Tetragonal Cs2BaCdAs2 from first principles

Cs2BaCdAs2 was derived from Cs2SrCdAs2 (P-4m2) by replacing Sr by Ba, then rearranging the Ba and Cd atoms into a pattern of space group I4mm.

HSE06: hybrid DFT (VASP), gave the structure
r2SCAN: meta-GGA DFT (VASP), relaxed for itself
SevenNet-0: machine-learned potential, relaxed for itself

Computing times, on virtual CPUs of a shared Intel Xeon server
Method | k-points | One run
HSE06 (VASP) | 2×2×2 | 19 min on 16 CPUs
r2SCAN (VASP) | 3×3×3 | 7.8 min on 12 CPUs
MS1 (VASP) | 3×3×3 | 16 min on 4 CPUs
B1WC (VASP) | 2×2×2 | 13 min on 16 CPUs
SevenNet-0 | n/a | under 1 s on 1 CPU
One run is the wall time to compute the 24-atom cell from scratch, at fixed geometry with those k-points, plus any analysis of its bands, orbitals and charges, which differs between methods. Semilocal runs correct the energies, forces and stresses of HSE06 (VASP) for a coarse k-mesh, and a single run's time leaves them out.

A machine-learned potential finds that this structure, once disturbed, distorts and gains at least 6 meV per atom. The HSE06 k-mesh is coarse, which can put its gap about 0.1 eV off.

Tetragonal, I4mm (No. 107), with a = 10.487 Å, c = 17.008 Å
As 2a (0, 0, 0.4142), 4b (0, 1/2, 0.3895), 2a (0, 0, 0.9038), 8c (0.2711, 0.2711, 0.0905)
Ba 8d (0, 0.2670, 0.9969)
Cd 8d (0, 0.2260, 0.5090)
Cs 2a (0, 0, 0.1844), 4b (0, 1/2, 0.1780), 2a (0, 0, 0.6907), 8c (0.2446, 0.2446, 0.3215)

Method | Band gap (eV) | Formation energy (eV/atom) | Volume per atom (Å³) | Harmonic-mean electron mass (m_e)
HSE06 | 0.95 | −0.648 | 38.97 | n/a
r2SCAN | 0.74 | −0.728 | 38.83 | 0.188
SevenNet-0 | n/a | −0.583 | 39.81 | n/a

In HSE06 the valence edge is mainly As p. Local-orbital LDA in the program PySCF disagrees on the band gap, giving 0.23 eV. PBEsol in the program VASP disagrees on the band gap, giving 0.49 eV.

At 0 K, SevenNet-0 finds it unstable, with imaginary vibration at the zone centre (down to 49i cm⁻¹). In HSE06 another ordering, of space group Pccm, lies 18 meV/atom lower.